Relaxed structures: GeHf5N8

One point defect at a time was put into GeHf5N8: N vacancy (next to 1 Ge and 2 Hf); Hf vacancy (site 1 of 2); H interstitial. The perfect cell has 28 atoms. Its lattice was held, and the atoms relaxed.

A neutral N vacancy (next to 1 Ge and 2 Hf) in GeHf5N8 (I-4), 28-atom cell, spin-polarized, relaxed in PBE:
27
Lattice="0 0 7.2515 -7.568 0 0 0 -7.568 0" pbc="T T T"
N -5.975 -3.948 0.802
N -1.604 -3.661 0.766
Hf -4.868 -5.726 0.891
Hf -2.726 -1.86 0.895
N -5.882 -7.492 1.148
N -1.71 -0.083 1.099
Ge -0.001 -3.774 1.802
N -3.925 -2.03 2.549
N -3.758 -5.564 2.618
Hf -1.903 -6.488 2.78
N -7.435 -2.153 2.784
Hf -5.71 -1.021 2.825
N -0.143 -5.319 2.882
Hf -3.791 -3.769 3.631
Hf -6.456 -5.689 4.448
N -2.128 -0.099 4.447
Hf -1.063 -1.892 4.473
N -5.507 -3.902 4.709
N -2.084 -3.663 4.758
Ge -3.878 -0.013 5.335
N -7.317 -1.626 6.019
N -0.037 -5.878 6.111
Hf -1.867 -4.903 6.365
Hf -5.651 -2.75 6.395
N -3.678 -5.968 6.477
N -3.907 -1.628 6.484
Hf -7.564 -0.008 7.24

A neutral Hf vacancy (site 1 of 2) in GeHf5N8 (I-4), 28-atom cell, spin-polarized, relaxed in PBE:
27
Lattice="0 0 7.2515 -7.568 0 0 0 -7.568 0" pbc="T T T"
Hf -2.446 -1.805 0.725
N -1.484 -3.753 0.798
Hf -5.026 -5.725 0.857
N -1.491 -0.031 1.086
N -5.839 -0.062 1.159
N -5.768 -3.806 1.466
Ge -7.553 -3.766 2.029
N -3.573 -5.563 2.219
N -3.561 -1.928 2.547
Hf -1.85 -6.475 2.743
Hf -5.608 -1.286 2.795
N -0.122 -5.378 2.972
N -0.04 -2.165 3.071
Hf -3.812 -3.819 3.289
N -5.589 -3.677 4.243
N -5.422 -7.454 4.353
N -2.154 -7.426 4.52
Hf -6.412 -5.573 4.544
N -2.249 -3.929 4.647
Hf -1.575 -1.948 4.59
Ge -3.846 -7.442 5.373
N -3.444 -1.498 6.197
N -7.511 -5.843 6.257
Hf -1.875 -5.002 6.329
N -3.864 -5.863 6.403
N -0.694 -1.911 6.412
Hf -7.449 -0.154 7.142

A neutral H interstitial in GeHf5N8 (I-4), 28-atom cell, relaxed in PBE:
29
Lattice="0 0 7.2515 -7.568 0 0 0 -7.568 0" pbc="T T T"
Hf -4.884 -5.667 0.849
N -5.992 -3.888 0.783
N -1.623 -3.667 0.838
Hf -2.64 -1.86 0.928
N -5.84 -7.491 1.023
N -1.702 -0.049 1.102
Ge 0 -3.767 1.819
N -3.726 -5.49 2.527
N -3.901 -2.029 2.496
Hf -1.906 -6.431 2.739
Hf -5.686 -1.046 2.732
N -7.466 -2.148 2.793
N -0.122 -5.34 2.861
Hf -3.826 -3.754 3.584
N -5.42 -7.435 4.42
N -2.195 -0.081 4.386
Hf -6.474 -5.619 4.494
Hf -1.078 -1.842 4.452
N -5.503 -3.805 4.746
N -2.192 -3.534 4.8
Ge -3.792 -7.45 5.372
H -3.34 -2.217 5.785
N -0.124 -5.797 6.117
N -7.534 -1.698 6.16
N -3.678 -5.92 6.443
Hf -1.903 -4.814 6.393
Hf -5.759 -2.666 6.408
N -3.859 -1.565 6.418
Hf -0.016 -7.52 7.213
